Relaxed structures: WP2

One point defect at a time was put into WP2: P vacancy (8-fold site); W vacancy. The perfect cell has 36 atoms. Its lattice was held, and the atoms relaxed.

A neutral P vacancy (8-fold site) in WP2 (C2/m), 36-atom cell, relaxed in r2SCAN:
35
Lattice="4.7842 -5.4027 -3.6979 -4.7842 -5.4027 -3.6979 0 4.1454 -7.4011" pbc="T T T"
P 0 -7.037 -13.78
P 0 -3.843 -11.83
P 0 -6.146 -10.354
P -1.597 -1.632 -10.065
P 1.597 -1.632 -10.065
W -1.599 -4.111 -9.917
W 1.599 -4.111 -9.917
W 0 -7.955 -8.573
W -3.195 -0.484 -8.56
W 3.195 -0.484 -8.56
W 0 -0.45 -8.604
P -3.23 -2.98 -8.421
P 3.23 -2.98 -8.421
P 0 -2.933 -8.423
P -1.65 -5.937 -8.131
P 1.65 -5.937 -8.131
P -1.592 1.584 -8.141
P 1.592 1.584 -8.141
P -1.554 -8.229 -6.65
P 1.554 -8.229 -6.65
P -1.557 -0.734 -6.626
P 1.557 -0.734 -6.626
P -3.205 -3.749 -6.36
P 0 -3.679 -6.353
P 3.205 -3.749 -6.36
W 0 1.315 -6.325
W -3.146 -6.224 -6.173
W 0 -6.19 -6.224
W 3.146 -6.224 -6.173
W -1.63 -2.538 -4.899
W 1.63 -2.538 -4.899
P -1.598 -5.026 -4.725
P 1.598 -5.026 -4.725
P 0 -2.692 -3.024
P 0 0.342 -1.066

A neutral P vacancy (8-fold site) in WP2 (C2/m), 36-atom cell, relaxed in PBEsol:
35
Lattice="4.7213 -5.3838 -3.6898 -4.7213 -5.3838 -3.6898 0 4.129 -7.3823" pbc="T T T"
P 0 -7.016 -13.747
P 0 -3.812 -11.809
P 0 -6.142 -10.322
P -1.577 -1.636 -10.043
P 1.577 -1.636 -10.043
W -1.58 -4.099 -9.896
W 1.58 -4.099 -9.896
W 0 -7.924 -8.552
W 0 -0.45 -8.584
W -3.149 -0.481 -8.538
W 3.149 -0.481 -8.538
P -3.186 -2.958 -8.402
P 3.186 -2.958 -8.402
P 0 -2.922 -8.404
P -1.635 -5.9 -8.116
P 1.635 -5.9 -8.116
P -1.57 1.589 -8.128
P 1.57 1.589 -8.128
P -1.547 -8.216 -6.632
P 1.547 -8.216 -6.632
P -1.531 -0.746 -6.604
P 1.531 -0.746 -6.604
P -3.161 -3.735 -6.347
P 0 -3.678 -6.342
P 3.161 -3.735 -6.347
W 0 1.305 -6.302
W -3.113 -6.197 -6.165
W 0 -6.171 -6.214
W 3.113 -6.197 -6.165
W -1.602 -2.536 -4.883
W 1.602 -2.536 -4.883
P -1.577 -5.005 -4.717
P 1.577 -5.005 -4.717
P 0 -2.71 -3.001
P 0 0.355 -1.06

A neutral W vacancy in WP2 (C2/m), 36-atom cell, relaxed in r2SCAN:
35
Lattice="4.7842 -5.4027 -3.6979 -4.7842 -5.4027 -3.6979 0 4.1454 -7.4011" pbc="T T T"
P 0 -7.057 -13.806
P 0 -3.815 -11.819
P 0 -6.153 -10.369
P -1.443 -1.609 -9.993
P 1.443 -1.609 -9.993
W -1.577 -4.101 -9.917
W 1.577 -4.101 -9.917
W 0 -7.948 -8.587
W -3.205 -0.464 -8.57
W 3.205 -0.464 -8.57
P -3.185 -2.94 -8.466
P 3.185 -2.94 -8.466
P 0 -2.917 -8.395
P -1.619 -5.921 -8.157
P 1.619 -5.921 -8.157
P -1.622 1.528 -8.151
P 1.622 1.528 -8.151
P -1.595 -8.233 -6.681
P 1.595 -8.233 -6.681
P -1.629 -0.668 -6.648
P 1.629 -0.668 -6.648
P -3.18 -3.71 -6.396
P 0 -3.746 -6.362
P 3.18 -3.71 -6.396
W 0 1.205 -6.289
W -3.19 -6.182 -6.231
W 0 -6.203 -6.219
W 3.19 -6.182 -6.231
W -1.598 -2.537 -4.872
W 1.598 -2.537 -4.872
P -1.589 -5.052 -4.684
P 1.589 -5.052 -4.684
P 0 -0.565 -4.447
P 0 -2.811 -2.905
P 0 0.387 -1.048

A neutral W vacancy in WP2 (C2/m), 36-atom cell, relaxed in PBEsol:
35
Lattice="4.7213 -5.3838 -3.6898 -4.7213 -5.3838 -3.6898 0 4.129 -7.3823" pbc="T T T"
P 0 -7.043 -13.769
P 0 -3.786 -11.8
P 0 -6.143 -10.329
P -1.411 -1.594 -9.96
P 1.411 -1.594 -9.96
W -1.558 -4.084 -9.896
W 1.558 -4.084 -9.896
W 0 -7.925 -8.565
W -3.166 -0.463 -8.547
W 3.166 -0.463 -8.547
P -3.146 -2.926 -8.447
P 0 -2.887 -8.373
P 3.146 -2.926 -8.447
P -1.596 -5.883 -8.144
P 1.596 -5.883 -8.144
P -1.596 1.534 -8.141
P 1.596 1.534 -8.141
P -1.572 -8.22 -6.658
P 1.572 -8.22 -6.658
P -1.598 -0.694 -6.637
P 1.598 -0.694 -6.637
P -3.139 -3.704 -6.381
P 3.139 -3.704 -6.381
P 0 -3.738 -6.348
W 0 1.199 -6.271
W -3.152 -6.165 -6.22
W 0 -6.181 -6.21
W 3.152 -6.165 -6.22
W -1.577 -2.53 -4.86
W 1.577 -2.53 -4.86
P -1.574 -5.03 -4.675
P 1.574 -5.03 -4.675
P 0 -0.543 -4.441
P 0 -2.836 -2.885
P 0 0.386 -1.042
